Li6AgAuO2 (P-6m2)

This crystal was built from Cs3AuO (P63/mmc) by replacing 50% of the Au by Ag in an ordered pattern, then replacing Cs by Li.

Our DFT code relaxed the cell in HSE06, with our DFT code's soft PAW datasets, plane waves to 420 eV, Gaussian smearing of 0.02 eV. That geometry also served for LAK (VASP). A copy was also relaxed with r2SCAN (our DFT code) and the machine-learned potential SevenNet-0.

Computing times, on virtual CPUs of a shared AMD EPYC server
Method | k-points | One run
HSE06 (our DFT code) | 5×5×5 | 60 s on 2 CPUs
r2SCAN (our DFT code) | 5×5×5 | 28 s on 1 CPU
LAK (VASP) | 5×5×5 | not given
mTASK (VASP) | 5×5×5 | not given
r2SCAN50 (our DFT code) | 3×3×3 | 93 s on 1 CPU
SevenNet-0 | n/a | under 1 s on 1 CPU
One run is the wall time to compute the 10-atom cell from scratch, at fixed geometry with those k-points, plus any analysis of its bands, orbitals and charges, which differs between methods. Semilocal runs correct the energies, forces and stresses of r2SCAN50 (our DFT code) for a coarse k-mesh, and a single run's time leaves them out.

A machine-learned potential finds that this structure, once disturbed, distorts and gains at least 24 meV per atom.

The crystal is hexagonal, P-6m2 (No. 187), with a = 5.848 Å, c = 5.264 Å. Its sites are O 2g (0, 0, 0.251); Li 3k (0.2591, 0.1295, 1/2), 3j (0.1292, 0.2584, 0); Ag 1d (1/3, 2/3, 1/2); Au 1e (2/3, 1/3, 0).

Property | Method and value
Band gap (eV) | HSE06 gives 0.23, r2SCAN gives 0.33, LAK gives 0.63
Formation energy (eV/atom) | HSE06 gives −1.012, r2SCAN gives −1.058, SevenNet-0 gives −0.921
Volume per atom (Å³) | HSE06 gives 15.59, r2SCAN gives 14.96, SevenNet-0 gives 14.51
Harmonic-mean electron mass (m_e) | LAK gives 0.384
Harmonic-mean hole mass (m_e) | r2SCAN gives 0.15, LAK gives 0.19
Highest TO phonon at Γ (cm⁻¹) | HSE06 gives 704, r2SCAN gives 702, SevenNet-0 gives 739

mTASK in the program VASP disagrees on the harmonic-mean electron mass, giving 1.410 m_e. r2SCAN50 typically makes a semiconductor's gap 2.2 eV too wide. The hybrid r2SCAN50 in our DFT code disagrees on the band gap, giving 1.68 eV.

At 0 K, HSE06 finds it unstable, with imaginary vibration at the zone centre (down to 48i cm⁻¹).